Relaxed structures: InGa5P4As2

One point defect at a time was put into InGa5P4As2: Ga vacancy (site 1 of 5); Ga vacancy (site 3 of 5). The perfect cell has 24 atoms. Its lattice was held, and the atoms relaxed.

A neutral Ga vacancy (site 1 of 5) in InGa5P4As2 (Pm), 24-atom cell, relaxed in r2SCAN:
23
Lattice="0 -7.9 0 -6.8653 -3.95 0.0063 0.0089 -3.95 -9.6944" pbc="T T T"
In -0.048 -7.9 -9.671
Ga -3.347 -9.901 -9.639
In -6.849 -7.9 -9.581
Ga -3.347 -5.899 -9.639
P -3.397 -9.891 -7.28
P -3.397 -5.909 -7.28
As 0.002 -7.9 -7.081
As -6.674 -7.9 -6.954
Ga -4.465 -11.85 -6.479
Ga -1.229 -9.909 -6.351
Ga -1.229 -5.891 -6.351
P -4.651 -7.9 -4.215
P -4.577 -11.85 -4.107
P -1.219 -9.872 -3.978
P -1.219 -5.928 -3.978
Ga -5.737 -9.859 -3.409
Ga -5.737 -5.941 -3.409
Ga -2.403 -7.9 -3.28
Ga -2.35 -3.95 -3.208
As -5.574 -9.866 -0.947
P -2.345 -7.9 -0.867
As -5.574 -5.934 -0.947
P -2.406 -3.95 -0.832

A neutral Ga vacancy (site 1 of 5) in InGa5P4As2 (Pm), 24-atom cell, relaxed in PBEsol:
23
Lattice="0 -7.8818 0 -6.8459 -3.9409 0.0015 0.0021 -3.9409 -9.6676" pbc="T T T"
Ga -3.343 -9.879 -9.589
In -0.06 -7.882 -9.63
Ga -3.343 -5.885 -9.589
In -6.842 -7.882 -9.535
P -3.428 -9.817 -7.234
P -3.428 -5.947 -7.234
As -0.003 -7.882 -7.045
As -6.553 -7.882 -6.909
Ga -4.439 -11.823 -6.478
Ga -1.233 -9.915 -6.351
Ga -1.233 -5.849 -6.351
P -4.643 -7.882 -4.278
P -4.572 -11.823 -4.105
P -1.226 -9.852 -3.974
P -1.226 -5.912 -3.974
Ga -5.726 -9.826 -3.425
Ga -5.726 -5.938 -3.425
Ga -2.413 -7.882 -3.28
Ga -2.352 -3.941 -3.199
As -5.553 -9.844 -0.96
As -5.553 -5.92 -0.96
P -2.34 -7.882 -0.858
P -2.405 -3.941 -0.826

A neutral Ga vacancy (site 3 of 5) in InGa5P4As2 (Pm), 24-atom cell, relaxed in r2SCAN:
23
Lattice="0 -7.9 0 -6.8653 -3.95 0.0063 0.0089 -3.95 -9.6944" pbc="T T T"
P -3.492 -9.875 -7.29
As -0.07 -7.944 -7.262
P -3.466 -5.925 -7.3
As -0.07 -3.906 -7.262
Ga -4.618 -11.825 -6.481
Ga -4.618 -7.925 -6.481
Ga -1.213 -5.925 -6.47
Ga -1.273 -9.875 -6.365
P -4.694 -11.834 -4.081
P -4.694 -7.916 -4.081
P -1.279 -9.875 -3.989
P -1.357 -5.925 -4.033
Ga -5.92 -9.875 -3.348
Ga -5.807 -5.925 -3.327
Ga -2.459 -7.928 -3.208
Ga -2.459 -3.922 -3.208
As -5.796 -5.925 -0.893
P -2.429 -7.9 -0.805
P -2.429 -3.95 -0.805
In -6.778 -11.413 -0.239
In -6.778 -8.337 -0.239
As -3.676 -9.875 -0.021
Ga -3.541 -5.925 -0.012

A neutral Ga vacancy (site 3 of 5) in InGa5P4As2 (Pm), 24-atom cell, relaxed in PBEsol:
23
Lattice="0 -7.8818 0 -6.8459 -3.9409 0.0015 0.0021 -3.9409 -9.6676" pbc="T T T"
P -3.488 -9.852 -7.271
As -0.079 -7.929 -7.253
P -3.474 -5.911 -7.285
As -0.079 -3.894 -7.253
Ga -4.612 -11.798 -6.466
Ga -4.612 -7.906 -6.466
Ga -1.221 -5.911 -6.459
Ga -1.279 -9.852 -6.343
P -4.684 -11.806 -4.069
P -4.684 -7.898 -4.069
P -1.277 -9.852 -3.972
P -1.355 -5.911 -4.022
Ga -5.905 -9.852 -3.331
Ga -5.792 -5.911 -3.321
Ga -2.453 -7.907 -3.194
Ga -2.453 -3.915 -3.194
As -5.783 -5.911 -0.888
P -2.416 -7.883 -0.797
P -2.416 -3.94 -0.797
In -6.744 -11.377 -0.253
In -6.744 -8.328 -0.253
As -3.682 -9.852 -0.042
Ga -3.523 -5.911 -0.012
